Relaxed structures: In5GaSb6

One point defect at a time was put into In5GaSb6: In vacancy (site 1 of 3); Ga-on-Sb antisite (site 1 of 3); Sb vacancy (site 3 of 3). The perfect cell has 36 atoms. Its lattice was held, and the atoms relaxed.

In5GaSb6 (P1), relaxed in r2SCAN:
36
Lattice="-4.347 -3.2386 -8.7088 2.9013 6.4772 -8.7105 7.2483 -9.7158 -0.0017" pbc="T T T"
Sb 0.64 0.443 -16.728
Sb 5.091 -5.863 -15.338
In -0.008 2.163 -14.563
Sb 2.178 -2.677 -13.794
In 4.352 -4.315 -13.065
Sb 6.527 -2.676 -12.338
Sb -0.722 0.562 -12.336
In 1.464 -7.552 -11.568
In 8.712 -4.313 -11.569
In 1.464 -1.075 -11.568
Sb 3.613 -5.863 -10.793
Sb 3.613 0.614 -10.793
In 5.783 -7.561 -10.127
In -1.465 -4.323 -10.125
In 5.783 -1.084 -10.127
Sb 0.815 -9.272 -9.402
Sb 0.815 -2.795 -9.402
Sb 0.815 3.683 -9.402
Ga 2.901 -10.8 -8.71
Ga 2.901 -4.322 -8.71
Ga 2.901 2.155 -8.71
Sb 4.987 -9.273 -8.02
Sb 4.987 -2.795 -8.02
In 0.019 -7.562 -7.293
In 7.268 -4.323 -7.295
In 0.019 -1.084 -7.293
Sb 2.19 -5.863 -6.627
Sb 2.19 0.615 -6.627
In 4.339 -7.552 -5.854
In 4.339 -1.075 -5.854
Sb 6.525 -5.915 -5.085
Sb -0.723 -2.677 -5.084
In 1.451 -4.315 -4.355
In 1.451 2.162 -4.355
Sb 3.625 -2.676 -3.627
Sb 0.712 0.614 -2.083

A neutral In vacancy (site 1 of 3) in In5GaSb6 (P1), 36-atom cell, relaxed in r2SCAN:
35
Lattice="-4.347 -3.2386 -8.7088 2.9013 6.4772 -8.7105 7.2483 -9.7158 -0.0017" pbc="T T T"
Sb 0.617 0.453 -16.671
Sb 5.097 -5.868 -15.342
In -0.067 2.11 -14.418
Sb 2.16 -2.665 -13.738
In 4.31 -4.416 -12.987
Sb 6.541 -2.731 -12.407
Sb -0.836 0.835 -11.944
In 1.542 -7.506 -11.564
In 1.359 -0.98 -11.561
In 1.438 5.319 -11.499
Sb 3.611 0.624 -10.785
Sb 3.855 -6.082 -10.702
In 5.791 -1.114 -10.187
In -1.47 -4.296 -10.083
Sb 0.586 3.449 -9.522
Sb 0.825 -9.285 -9.425
Sb 0.842 -2.77 -9.388
Ga 2.94 -4.4 -8.789
Ga 2.981 -10.75 -8.694
Ga 2.835 2.219 -8.732
Sb 5.065 -9.069 -8.374
Sb 5.002 -2.821 -8.04
In 7.308 -4.409 -7.406
In 0.02 -7.59 -7.288
In -0.062 -0.98 -7.328
Sb 2.211 -5.875 -6.638
Sb 2.191 0.657 -6.603
In 4.399 -7.625 -5.977
In 4.336 -1.076 -5.864
Sb 6.53 -5.919 -5.108
Sb -0.75 -2.656 -5.111
In 1.446 -4.304 -4.367
In 1.537 2.261 -4.29
Sb 3.639 -2.669 -3.602
Sb 0.69 0.616 -2.08

A neutral In vacancy (site 1 of 3) in In5GaSb6 (P1), 36-atom cell, relaxed in PBEsol:
35
Lattice="-4.3249 -3.2196 -8.6665 2.8897 6.4391 -8.6697 7.2146 -9.6587 -0.0032" pbc="T T T"
Sb 0.594 0.447 -16.572
Sb 5.083 -5.826 -15.276
In -0.081 2.088 -14.315
Sb 2.154 -2.648 -13.658
In 4.288 -4.408 -12.914
Sb 6.52 -2.72 -12.369
Sb -0.866 0.881 -11.806
In 1.565 -7.451 -11.506
In 1.328 -0.958 -11.504
In 1.42 5.267 -11.429
Sb 3.587 0.624 -10.735
Sb 3.928 -6.109 -10.636
In 5.768 -1.108 -10.156
In -1.465 -4.271 -10.016
Sb 0.499 3.375 -9.499
Sb 0.827 -9.227 -9.387
Sb 0.849 -2.757 -9.341
Ga 2.947 -4.396 -8.768
Ga 2.992 -10.668 -8.66
Ga 2.789 2.212 -8.694
Sb 5.079 -8.965 -8.408
Sb 4.987 -2.804 -8.01
In 7.289 -4.384 -7.393
In 0.014 -7.547 -7.251
In -0.068 -0.964 -7.299
Sb 2.205 -5.842 -6.612
Sb 2.179 0.655 -6.564
In 4.393 -7.583 -5.974
In 4.321 -1.07 -5.836
Sb 6.506 -5.877 -5.094
Sb -0.754 -2.638 -5.089
In 1.444 -4.273 -4.347
In 1.54 2.259 -4.259
Sb 3.635 -2.652 -3.575
Sb 0.679 0.606 -2.073

A neutral Ga-on-Sb antisite (site 1 of 3) in In5GaSb6 (P1), 36-atom cell, relaxed in r2SCAN:
36
Lattice="-4.347 -3.2386 -8.7088 2.9013 6.4772 -8.7105 7.2483 -9.7158 -0.0017" pbc="T T T"
Sb 0.645 0.443 -16.732
Sb 5.077 -5.865 -15.339
In -0.004 2.166 -14.565
Sb 2.15 -2.688 -13.777
In 4.36 -4.306 -13.064
Sb 6.512 -2.644 -12.289
Sb -0.719 0.565 -12.332
In 8.691 -4.322 -11.571
In 1.474 -1.07 -11.542
Sb 3.585 -5.864 -10.794
Sb 3.647 0.596 -10.756
In 5.779 -7.534 -10.128
In -1.466 -4.317 -10.143
In 5.763 -1.189 -9.953
Sb 0.799 -9.282 -9.401
Sb 0.83 -2.822 -9.397
Sb 0.799 3.716 -9.363
Ga 2.903 -10.792 -8.702
Ga 3.023 -4.245 -8.7
Ga 2.895 2.149 -8.695
Sb 4.994 -9.265 -8.014
Ga 4.914 -2.838 -8.023
In 7.137 -4.171 -7.362
In 0.027 -7.576 -7.275
In 0.034 -1.088 -7.305
Sb 2.193 -5.85 -6.65
Sb 2.223 0.59 -6.62
In 4.43 -1.187 -6.011
In 4.329 -7.537 -5.845
Sb 6.53 -5.89 -5.144
Sb -0.711 -2.681 -5.079
In 1.473 -4.339 -4.354
In 1.459 2.16 -4.368
Sb 3.634 -2.662 -3.659
In 5.795 -4.333 -2.889
Sb 0.695 0.62 -2.09

A neutral Ga-on-Sb antisite (site 1 of 3) in In5GaSb6 (P1), 36-atom cell, relaxed in PBEsol:
36
Lattice="-4.3249 -3.2196 -8.6665 2.8897 6.4391 -8.6697 7.2146 -9.6587 -0.0032" pbc="T T T"
Sb 0.649 0.438 -16.654
Sb 5.058 -5.837 -15.264
In 0.004 2.152 -14.497
Sb 2.146 -2.674 -13.711
In 4.348 -4.283 -13.002
Sb -0.712 0.562 -12.273
Sb 6.484 -2.621 -12.225
In 8.647 -4.297 -11.516
In 1.47 -1.06 -11.484
Sb 3.568 -5.829 -10.746
Sb 3.638 0.595 -10.712
In 5.754 -7.486 -10.081
In -1.462 -4.292 -10.096
In 5.731 -1.177 -9.899
Sb 0.796 -9.227 -9.361
Sb 0.826 -2.808 -9.355
Sb 0.794 3.699 -9.312
Ga 2.89 -10.73 -8.658
Ga 3.003 -4.224 -8.66
Ga 2.881 2.135 -8.658
Sb 4.974 -9.208 -7.977
Ga 4.896 -2.824 -7.989
In 7.101 -4.142 -7.322
In 0.035 -1.079 -7.273
In 0.028 -7.534 -7.241
Sb 2.185 -5.817 -6.621
Sb 2.217 0.583 -6.588
In 4.412 -1.175 -5.982
In 4.312 -7.493 -5.816
Sb 6.508 -5.858 -5.122
Sb -0.706 -2.662 -5.055
In 1.467 -4.313 -4.337
In 1.455 2.141 -4.344
Sb 3.62 -2.643 -3.649
In 5.766 -4.31 -2.881
Sb 0.689 0.614 -2.08

A neutral Sb vacancy (site 3 of 3) in In5GaSb6 (P1), 36-atom cell, relaxed in r2SCAN:
35
Lattice="-4.347 -3.2386 -8.7088 2.9013 6.4772 -8.7105 7.2483 -9.7158 -0.0017" pbc="T T T"
Sb 0.639 0.404 -16.734
In 2.9 -1.144 -15.991
Sb 5.349 -5.939 -15.285
In 0.467 2.145 -14.443
Sb 2.154 -2.7 -13.698
In 4.368 -4.369 -13.093
Sb 6.565 -2.719 -12.394
Sb -0.65 0.603 -12.295
In 1.421 -1.121 -11.374
Sb 3.54 -5.878 -10.793
Sb 3.603 0.628 -10.85
In 5.812 -1.114 -10.163
In 5.816 -7.512 -10.102
In -1.405 -4.354 -10.138
Sb 0.915 3.791 -9.661
Sb 0.832 -9.302 -9.418
Sb 0.723 -2.742 -9.1
Ga 2.834 2.134 -8.758
Ga 2.939 -10.812 -8.692
Ga 2.868 -4.32 -8.685
Sb 5.011 -9.253 -7.969
Sb 5.02 -2.797 -8.016
In 7.422 -4.289 -7.405
In -0.165 -1.154 -6.683
Sb 2.098 -5.82 -6.598
Sb 2.162 0.594 -6.623
In 4.291 -7.488 -5.85
In 4.316 -1.102 -5.808
Sb 6.555 -5.878 -5.175
In 0.812 -4.184 -4.553
In 1.512 2.228 -4.392
Sb 3.342 -2.769 -3.708
In -1.184 -1.061 -3.346
In 5.688 -4.309 -2.937
Sb 0.805 0.642 -2.118

A neutral Sb vacancy (site 3 of 3) in In5GaSb6 (P1), 36-atom cell, relaxed in PBEsol:
35
Lattice="-4.3249 -3.2196 -8.6665 2.8897 6.4391 -8.6697 7.2146 -9.6587 -0.0032" pbc="T T T"
Sb 0.63 0.424 -16.639
In 2.876 -1.13 -15.909
Sb 5.358 -5.924 -15.197
In 0.55 2.168 -14.339
Sb 2.147 -2.677 -13.615
In 4.357 -4.344 -13.032
Sb 6.564 -2.724 -12.33
Sb -0.641 0.605 -12.249
In 1.41 -1.106 -11.294
Sb 3.596 0.64 -10.802
Sb 3.514 -5.847 -10.745
In 5.791 -7.468 -10.059
In -1.386 -4.33 -10.091
In 5.784 -1.108 -10.12
Sb 0.917 3.79 -9.66
Sb 0.829 -9.243 -9.371
Sb 0.716 -2.717 -9.02
Ga 2.813 2.141 -8.72
Ga 2.924 -10.761 -8.645
Ga 2.854 -4.3 -8.636
Sb 5.004 -2.78 -7.974
Sb 5.008 -9.218 -7.942
In 7.404 -4.266 -7.385
In -0.173 -1.162 -6.596
Sb 2.145 0.589 -6.603
Sb 2.076 -5.775 -6.545
In 4.259 -7.46 -5.832
In 4.291 -1.088 -5.775
Sb 6.521 -5.852 -5.168
In 0.731 -4.132 -4.543
In 1.503 2.209 -4.37
Sb 3.295 -2.765 -3.702
In -1.13 -1.09 -3.423
In 5.645 -4.29 -2.937
Sb 0.798 0.623 -2.111
